Relaxed structures: NbSi3C4

In NbSi3C4, every Nb atom was replaced by Ti, V or Ta. Each began in the structure of NbSi3C4, and the atoms and the lattice relaxed within its symmetry.

NbSi3C4 (P3m1), relaxed in rev-vdW-DF2 (VASP):
{"group": "P3m1", "cell": {"a": 3.141, "c": 10.679}, "sites": [["C", "1a", 0, 0, 0.5243], ["C", "1a", 0, 0, 0.9943], ["C", "1b", "1/3", "2/3", 0.229], ["C", "1c", "2/3", "1/3", 0.758], ["Nb", "1b", "1/3", "2/3", 0.4328], ["Si", "1a", 0, 0, 0.1746], ["Si", "1a", 0, 0, 0.7015], ["Si", "1c", "2/3", "1/3", 0.9375]]}

TiSi3C4 (P3m1), relaxed in rev-vdW-DF2 (VASP):
{"group": "P3m1", "cell": {"a": 3.132, "c": 10.436}, "sites": [["C", "1a", 0, 0, 0.5147], ["C", "1a", 0, 0, 0.997], ["C", "1b", "1/3", "2/3", 0.2365], ["C", "1c", "2/3", "1/3", 0.7548], ["Si", "1a", 0, 0, 0.1805], ["Si", "1a", 0, 0, 0.6954], ["Si", "1c", "2/3", "1/3", 0.9378], ["Ti", "1b", "1/3", "2/3", 0.4353]]}

VSi3C4 (P3m1), spin-polarized, relaxed in PBEsol (GPAW):
{"group": "P3m1", "cell": {"a": 3.087, "c": 10.322}, "sites": [["C", "1a", 0, 0, 0.5092], ["C", "1a", 0, 0, 0.9984], ["C", "1b", "1/3", "2/3", 0.2418], ["C", "1c", "2/3", "1/3", 0.7533], ["Si", "1a", 0, 0, 0.1834], ["Si", "1a", 0, 0, 0.6931], ["Si", "1c", "2/3", "1/3", 0.938], ["V", "1b", "1/3", "2/3", 0.4348]]}

VSi3C4 (P3m1), spin-polarized, relaxed in rev-vdW-DF2 (VASP):
{"group": "P3m1", "cell": {"a": 3.093, "c": 10.354}, "sites": [["C", "1a", 0, 0, 0.51], ["C", "1a", 0, 0, 0.9981], ["C", "1b", "1/3", "2/3", 0.2409], ["C", "1c", "2/3", "1/3", 0.7535], ["Si", "1a", 0, 0, 0.1831], ["Si", "1a", 0, 0, 0.6934], ["Si", "1c", "2/3", "1/3", 0.938], ["V", "1b", "1/3", "2/3", 0.4348]]}

TaSi3C4 (P3m1), relaxed in rev-vdW-DF2 (VASP):
{"group": "P3m1", "cell": {"a": 3.143, "c": 10.643}, "sites": [["C", "1a", 0, 0, 0.5226], ["C", "1a", 0, 0, 0.9944], ["C", "1b", "1/3", "2/3", 0.2307], ["C", "1c", "2/3", "1/3", 0.7573], ["Si", "1a", 0, 0, 0.1751], ["Si", "1a", 0, 0, 0.7007], ["Si", "1c", "2/3", "1/3", 0.9375], ["Ta", "1b", "1/3", "2/3", 0.4336]]}

VSi3C4 (P3m1), held on the lattice of NbSi3C4, spin-polarized, relaxed in PBEsol (GPAW):
{"group": "P3m1", "cell": {"a": 3.131, "c": 10.608}, "sites": [["C", "1a", 0, 0, 0.5099], ["C", "1a", 0, 0, 0.9981], ["C", "1b", "1/3", "2/3", 0.2416], ["C", "1c", "2/3", "1/3", 0.7536], ["Si", "1a", 0, 0, 0.1827], ["Si", "1a", 0, 0, 0.6933], ["Si", "1c", "2/3", "1/3", 0.9378], ["V", "1b", "1/3", "2/3", 0.4349]]}

VSi3C4 (P3m1), held on the lattice of NbSi3C4, spin-polarized, relaxed in rev-vdW-DF2 (VASP):
{"group": "P3m1", "cell": {"a": 3.141, "c": 10.68}, "sites": [["C", "1a", 0, 0, 0.5108], ["C", "1a", 0, 0, 0.9978], ["C", "1b", "1/3", "2/3", 0.2408], ["C", "1c", "2/3", "1/3", 0.7538], ["Si", "1a", 0, 0, 0.1824], ["Si", "1a", 0, 0, 0.6936], ["Si", "1c", "2/3", "1/3", 0.9378], ["V", "1b", "1/3", "2/3", 0.435]]}

VSi3C4 (P3m1), held on the lattice of NbSi3C4, spin-polarized, relaxed in r2SCAN (VASP):
{"group": "P3m1", "cell": {"a": 3.133, "c": 10.622}, "sites": [["C", "1a", 0, 0, 0.5117], ["C", "1a", 0, 0, 0.9974], ["C", "1b", "1/3", "2/3", 0.2398], ["C", "1c", "2/3", "1/3", 0.7539], ["Si", "1a", 0, 0, 0.1818], ["Si", "1a", 0, 0, 0.6942], ["Si", "1c", "2/3", "1/3", 0.9377], ["V", "1b", "1/3", "2/3", 0.4355]]}
